Relaxed structures: IrNi2Sb6

In IrNi2Sb6, one Ni atom in 6 was replaced by Co or Pt. All runs used one cell of 27 atoms, in which the atoms and the lattice relaxed.

IrNi2Sb6 (P-31m), relaxed in SOGGA (VASP):
{"group": "P-31m", "cell": {"a": 6.605, "c": 4.971}, "sites": [["Ir", "1b", 0, 0, 0.5], ["Ni", "2c", "1/3", "2/3", 0], ["Sb", "6k", 0, 0.3527, 0.2597]]}

Co substituting for Ni in IrNi2Sb6 (P-31m), 1 in 6, relaxed in r2SCAN (our DFT code):
{"group": "R32", "cell": {"a": 11.533, "c": 15.158}, "sites": [["Co", "3b", 0, 0, 0.5], ["Ir", "9d", 0, 0.6659, 0], ["Ni", "6c", 0, 0, 0.1659], ["Ni", "9e", 0, 0.3329, 0.5], ["Sb", "18f", 0.097, 0.2127, 0.4137], ["Sb", "18f", 0.0979, 0.2156, 0.7469], ["Sb", "18f", 0.0983, 0.2165, 0.0797]]}

Co substituting for Ni in IrNi2Sb6 (P-31m), 1 in 6, relaxed in PBEsol (our DFT code):
{"group": "R32", "cell": {"a": 11.462, "c": 15.053}, "sites": [["Co", "3b", 0, 0, 0.5], ["Ir", "9d", 0, 0.6658, 0], ["Ni", "6c", 0, 0, 0.1658], ["Ni", "9e", 0, 0.3329, 0.5], ["Sb", "18f", 0.0971, 0.2128, 0.4138], ["Sb", "18f", 0.0981, 0.2158, 0.7471], ["Sb", "18f", 0.0985, 0.2167, 0.0798]]}

Co substituting for Ni in IrNi2Sb6 (P-31m), 1 in 6, relaxed in SOGGA (VASP):
{"group": "R32", "cell": {"a": 11.417, "c": 14.949}, "sites": [["Co", "3b", 0, 0, 0.5], ["Ir", "9d", 0, 0.6658, 0], ["Ni", "6c", 0, 0, 0.1658], ["Ni", "9e", 0, 0.3329, 0.5], ["Sb", "18f", 0.0972, 0.2128, 0.4139], ["Sb", "18f", 0.0984, 0.2159, 0.7473], ["Sb", "18f", 0.0988, 0.2168, 0.0799]]}

Pt substituting for Ni in IrNi2Sb6 (P-31m), 1 in 6, relaxed in r2SCAN (our DFT code):
{"group": "R32", "cell": {"a": 11.614, "c": 15.206}, "sites": [["Ir", "9d", 0, 0.6671, 0], ["Ni", "6c", 0, 0, 0.167], ["Ni", "9e", 0, 0.3365, 0.5], ["Pt", "3b", 0, 0, 0.5], ["Sb", "18f", 0.0975, 0.2228, 0.4104], ["Sb", "18f", 0.0981, 0.2152, 0.0802], ["Sb", "18f", 0.0993, 0.2156, 0.7467]]}

Pt substituting for Ni in IrNi2Sb6 (P-31m), 1 in 6, relaxed in PBEsol (our DFT code):
{"group": "R32", "cell": {"a": 11.548, "c": 15.089}, "sites": [["Ir", "9d", 0, 0.6672, 0], ["Ni", "6c", 0, 0, 0.1671], ["Ni", "9e", 0, 0.3368, 0.5], ["Pt", "3b", 0, 0, 0.5], ["Sb", "18f", 0.0979, 0.2235, 0.4106], ["Sb", "18f", 0.0981, 0.2152, 0.0802], ["Sb", "18f", 0.0995, 0.2155, 0.7467]]}

Pt substituting for Ni in IrNi2Sb6 (P-31m), 1 in 6, relaxed in SOGGA (VASP):
{"group": "R32", "cell": {"a": 11.504, "c": 14.993}, "sites": [["Ir", "9d", 0, 0.6672, 0], ["Ni", "6c", 0, 0, 0.1671], ["Ni", "9e", 0, 0.337, 0.5], ["Pt", "3b", 0, 0, 0.5], ["Sb", "18f", 0.0981, 0.2237, 0.4108], ["Sb", "18f", 0.0983, 0.2153, 0.0803], ["Sb", "18f", 0.0997, 0.2156, 0.7468]]}
